Relaxed structures: Al

The amount of Ta in Al was varied, by putting it in place of one Al atom in cells of 54, 27 and 16 atoms. In each cell the atoms and the lattice relaxed.

Al (Fm-3m), relaxed in r2SCAN+SOC (our DFT code):
{"group": "Fm-3m", "cell": {"a": 3.994}, "sites": [["Al", "4a", 0, 0, 0]]}

Ta substituting for Al in Al (Fm-3m), 1.85% Ta, relaxed in r2SCAN (our DFT code) (doubtful: the k-mesh, or the interpolation on it, may be too coarse):
{"group": "P4/mmm", "cell": {"a": 8.541, "c": 11.812}, "sites": [["Al", "1d", 0.5, 0.5, 0.5], ["Al", "2g", 0, 0, 0.3349], ["Al", "2h", 0.5, 0.5, 0.1668], ["Al", "4j", 0.3349, 0.3349, 0], ["Al", "4k", 0.1673, 0.1673, 0.5], ["Al", "4l", 0, 0.3297, 0], ["Al", "4o", 0.1668, 0.5, 0.5], ["Al", "8r", 0.1654, 0.1654, 0.1662], ["Al", "8r", 0.3334, 0.3334, 0.3335], ["Al", "8s", 0, 0.3332, 0.3325], ["Al", "8t", 0.1672, 0.5, 0.1646], ["Ta", "1a", 0, 0, 0]]}

Ta substituting for Al in Al (Fm-3m), 1.85% Ta, relaxed in PBEsol (our DFT code) (doubtful: the k-mesh, or the interpolation on it, may be too coarse):
{"group": "P4/mmm", "cell": {"a": 8.574, "c": 11.887}, "sites": [["Al", "1d", 0.5, 0.5, 0.5], ["Al", "2g", 0, 0, 0.336], ["Al", "2h", 0.5, 0.5, 0.167], ["Al", "4j", 0.3352, 0.3352, 0], ["Al", "4k", 0.1676, 0.1676, 0.5], ["Al", "4l", 0, 0.3287, 0], ["Al", "4o", 0.1667, 0.5, 0.5], ["Al", "8r", 0.1648, 0.1648, 0.1659], ["Al", "8r", 0.3333, 0.3333, 0.3334], ["Al", "8s", 0, 0.3332, 0.3324], ["Al", "8t", 0.167, 0.5, 0.1643], ["Ta", "1a", 0, 0, 0]]}

Ta substituting for Al in Al (Fm-3m), 1.85% Ta, relaxed in r2SCAN+SOC (our DFT code) (doubtful: the k-mesh, or the interpolation on it, may be too coarse):
{"group": "P4/mmm", "cell": {"a": 8.54, "c": 11.813}, "sites": [["Al", "1d", 0.5, 0.5, 0.5], ["Al", "2g", 0, 0, 0.3351], ["Al", "2h", 0.5, 0.5, 0.1668], ["Al", "4j", 0.3349, 0.3349, 0], ["Al", "4k", 0.1674, 0.1674, 0.5], ["Al", "4l", 0, 0.3297, 0], ["Al", "4o", 0.1668, 0.5, 0.5], ["Al", "8r", 0.1653, 0.1653, 0.1662], ["Al", "8r", 0.3334, 0.3334, 0.3335], ["Al", "8s", 0, 0.3332, 0.3326], ["Al", "8t", 0.1671, 0.5, 0.1646], ["Ta", "1a", 0, 0, 0]]}

Ta substituting for Al in Al (Fm-3m), 1.85% Ta, relaxed in HSE06 (our DFT code) (doubtful: the k-mesh, or the interpolation on it, may be too coarse):
{"group": "P4/mmm", "cell": {"a": 8.599, "c": 11.892}, "sites": [["Al", "1d", 0.5, 0.5, 0.5], ["Al", "2g", 0, 0, 0.336], ["Al", "2h", 0.5, 0.5, 0.1668], ["Al", "4j", 0.3355, 0.3355, 0], ["Al", "4k", 0.1677, 0.1677, 0.5], ["Al", "4l", 0, 0.3279, 0], ["Al", "4o", 0.1669, 0.5, 0.5], ["Al", "8r", 0.1646, 0.1646, 0.1657], ["Al", "8r", 0.3334, 0.3334, 0.3335], ["Al", "8s", 0, 0.3331, 0.3321], ["Al", "8t", 0.1673, 0.5, 0.1637], ["Ta", "1a", 0, 0, 0]]}

Ta substituting for Al in Al (Fm-3m), 3.7% Ta, relaxed in r2SCAN (our DFT code):
{"group": "Fm-3m", "cell": {"a": 12.0}, "sites": [["Al", "24e", 0, 0, 0.3334], ["Al", "32f", 0.166, 0.166, 0.334], ["Al", "48h", 0, 0.165, 0.165], ["Ta", "4a", 0, 0, 0]]}

Ta substituting for Al in Al (Fm-3m), 3.7% Ta, relaxed in PBEsol (our DFT code):
{"group": "Fm-3m", "cell": {"a": 12.044}, "sites": [["Al", "24e", 0, 0, 0.3334], ["Al", "32f", 0.166, 0.166, 0.334], ["Al", "48h", 0, 0.1647, 0.1647], ["Ta", "4a", 0, 0, 0]]}

Ta substituting for Al in Al (Fm-3m), 3.7% Ta, relaxed in r2SCAN+SOC (our DFT code):
{"group": "Fm-3m", "cell": {"a": 11.999}, "sites": [["Al", "24e", 0, 0, 0.3334], ["Al", "32f", 0.166, 0.166, 0.334], ["Al", "48h", 0, 0.165, 0.165], ["Ta", "4a", 0, 0, 0]]}

Ta substituting for Al in Al (Fm-3m), 3.7% Ta, relaxed in HSE06 (our DFT code):
{"group": "Fm-3m", "cell": {"a": 12.074}, "sites": [["Al", "24e", 0, 0, 0.3336], ["Al", "32f", 0.1657, 0.1657, 0.3343], ["Al", "48h", 0, 0.1642, 0.1642], ["Ta", "4a", 0, 0, 0]]}

Ta substituting for Al in Al (Fm-3m), 6.25% Ta, relaxed in r2SCAN (our DFT code):
{"group": "Im-3m", "cell": {"a": 7.993}, "sites": [["Al", "6b", 0, 0, 0.5], ["Al", "24h", 0, 0.25, 0.25], ["Ta", "2a", 0, 0, 0]]}

Ta substituting for Al in Al (Fm-3m), 6.25% Ta, relaxed in PBEsol (our DFT code):
{"group": "Im-3m", "cell": {"a": 8.017}, "sites": [["Al", "6b", 0, 0, 0.5], ["Al", "24h", 0, 0.2495, 0.2495], ["Ta", "2a", 0, 0, 0]]}

Ta substituting for Al in Al (Fm-3m), 6.25% Ta, relaxed in LDA (ABINIT):
{"group": "Im-3m", "cell": {"a": 7.944}, "sites": [["Al", "6b", 0, 0, 0.5], ["Al", "24h", 0, 0.2494, 0.2494], ["Ta", "2a", 0, 0, 0]]}

Ta substituting for Al in Al (Fm-3m), 6.25% Ta, relaxed in r2SCAN+SOC (our DFT code):
{"group": "Im-3m", "cell": {"a": 7.993}, "sites": [["Al", "6b", 0, 0, 0.5], ["Al", "24h", 0, 0.25, 0.25], ["Ta", "2a", 0, 0, 0]]}

Ta substituting for Al in Al (Fm-3m), 6.25% Ta, relaxed in HSE06 (our DFT code):
{"group": "Im-3m", "cell": {"a": 8.035}, "sites": [["Al", "6b", 0, 0, 0.5], ["Al", "24h", 0, 0.2496, 0.2496], ["Ta", "2a", 0, 0, 0]]}
